Co2Ni2GeSi3 (Pm)

The starting structure is that of NiSi (Pnma), with 1/4 of the Si replaced by Ge and 1/2 of the Ni replaced by Co in one ordered arrangement.

Method
The geometry is from PBEsol (VASP, 500 eV cutoff) under symmetry constraints. Values from the machine-learned potential SevenNet-0 follow a separate relaxation.

Computing times, on virtual CPUs of a shared server
Method | k-points | One run
PBEsol (VASP) | 7×11×6 | not given
r2SCAN (GPAW) | 7×11×6 | 4.8 min on 8 CPUs
SevenNet-0 | n/a | under 1 s on 1 CPU
One run is the wall time to compute the 8-atom cell from scratch, at fixed geometry with those k-points, plus any analysis of its bands, orbitals and charges, which differs between methods.

The density of states is a broadened average over interpolated bands, and can be 20% or more from the value at the Fermi level itself. The properties listed below are for a state with no moment on Co or Ni.

Properties
Property | PBEsol | SevenNet-0
Formation energy (eV/atom) | −0.553 | −0.483
Volume per atom (Å³) | 11.92 | 12.32
Bulk modulus (GPa) | n/a | 172
Density of states within 0.4 eV of E_F (states/eV per atom) | 0.36 | n/a

It has no band gap in PBEsol, and the states at the Fermi level are mainly Co d and Ni d.

Stability
At 0 K, SevenNet-0 finds no imaginary vibration in a supercell of 32 atoms.

Structure
The crystal is monoclinic (Pm). Its primitive cell in extended XYZ format, in Å:
8
Lattice="5.2221 0 -0.0014 0 3.1546 0 -0.0014 0 5.788" pbc="T T T"
Si 4.246 1.577 3.349
Si 0.957 0 2.517
Si 1.616 1.577 5.29
Co 2.637 0 3.996
Co 0.047 0 4.639
Ni 2.557 1.577 1.824
Ni 0.025 1.577 1.13
Ge 3.575 0 0.401